Relaxed structures: In2GaAlO6

A uniaxial stress strained In2GaAlO6 along [010]. Positive strain is tensile. Indices refer to the conventional cell of the ordered crystal (Cm). The atoms and the rest of the lattice relaxed, so that the only stress is the imposed one.

In2GaAlO6 (Cm), relaxed in LDA (VASP):
{"group": "Cm", "cell": {"a": 11.867, "b": 3.133, "c": 5.933, "beta": 96.23}, "sites": [["Al", "2a", 0.1518, 0.5, 0.3417], ["Ga", "2a", 0.1134, 0, 0.8303], ["In", "2a", 0.3579, 0, 0.6141], ["In", "2a", 0.4284, 0.5, 0.1366], ["O", "2a", 0.02, 0.5, 0.823], ["O", "2a", 0.1412, 0, 0.14], ["O", "2a", 0.1638, 0, 0.5534], ["O", "2a", 0.308, 0.5, 0.3758], ["O", "2a", 0.3208, 0.5, 0.8479], ["O", "2a", 0.4946, 0, 0.3371]]}

In2GaAlO6 (Cm), +0.75% uniaxial strain along [010], relaxed in LDA (VASP):
{"group": "Cm", "cell": {"a": 11.847, "b": 3.157, "c": 5.932, "beta": 96.46}, "sites": [["Al", "2a", 0.1517, 0.5, 0.3416], ["Ga", "2a", 0.1126, 0, 0.8296], ["In", "2a", 0.3576, 0, 0.6149], ["In", "2a", 0.4286, 0.5, 0.1381], ["O", "2a", 0.0206, 0.5, 0.8215], ["O", "2a", 0.1407, 0, 0.14], ["O", "2a", 0.1639, 0, 0.5533], ["O", "2a", 0.3081, 0.5, 0.3768], ["O", "2a", 0.3217, 0.5, 0.8476], ["O", "2a", 0.4945, 0, 0.3365]]}

In2GaAlO6 (Cm), +1.5% uniaxial strain along [010], relaxed in LDA (VASP):
{"group": "Cm", "cell": {"a": 11.831, "b": 3.18, "c": 5.93, "beta": 96.66}, "sites": [["Al", "2a", 0.1517, 0.5, 0.3413], ["Ga", "2a", 0.1118, 0, 0.8288], ["In", "2a", 0.3572, 0, 0.6158], ["In", "2a", 0.4288, 0.5, 0.1397], ["O", "2a", 0.0212, 0.5, 0.8198], ["O", "2a", 0.1401, 0, 0.1398], ["O", "2a", 0.164, 0, 0.5533], ["O", "2a", 0.3082, 0.5, 0.3779], ["O", "2a", 0.3225, 0.5, 0.8477], ["O", "2a", 0.4945, 0, 0.3358]]}

In2GaAlO6 (Cm), +2.25% uniaxial strain along [010], relaxed in LDA (VASP):
{"group": "Cm", "cell": {"a": 11.804, "b": 3.204, "c": 5.929, "beta": 96.84}, "sites": [["Al", "2a", 0.1515, 0.5, 0.3415], ["Ga", "2a", 0.1113, 0, 0.8283], ["In", "2a", 0.357, 0, 0.6163], ["In", "2a", 0.4289, 0.5, 0.1409], ["O", "2a", 0.0219, 0.5, 0.8186], ["O", "2a", 0.1395, 0, 0.1399], ["O", "2a", 0.164, 0, 0.5532], ["O", "2a", 0.3082, 0.5, 0.3788], ["O", "2a", 0.3233, 0.5, 0.8473], ["O", "2a", 0.4942, 0, 0.3353]]}

In2GaAlO6 (Cm), +2.25% uniaxial strain along [010], other dimensions held, relaxed in LDA (VASP):
{"group": "Cm", "cell": {"a": 11.864, "b": 3.204, "c": 5.934, "beta": 96.23}, "sites": [["Al", "2a", 0.1516, 0.5, 0.3412], ["Ga", "2a", 0.1102, 0, 0.8282], ["In", "2a", 0.3569, 0, 0.6162], ["In", "2a", 0.4292, 0.5, 0.141], ["O", "2a", 0.0213, 0.5, 0.8191], ["O", "2a", 0.1395, 0, 0.1393], ["O", "2a", 0.1641, 0, 0.5535], ["O", "2a", 0.3078, 0.5, 0.3783], ["O", "2a", 0.325, 0.5, 0.8476], ["O", "2a", 0.4943, 0, 0.3355]]}
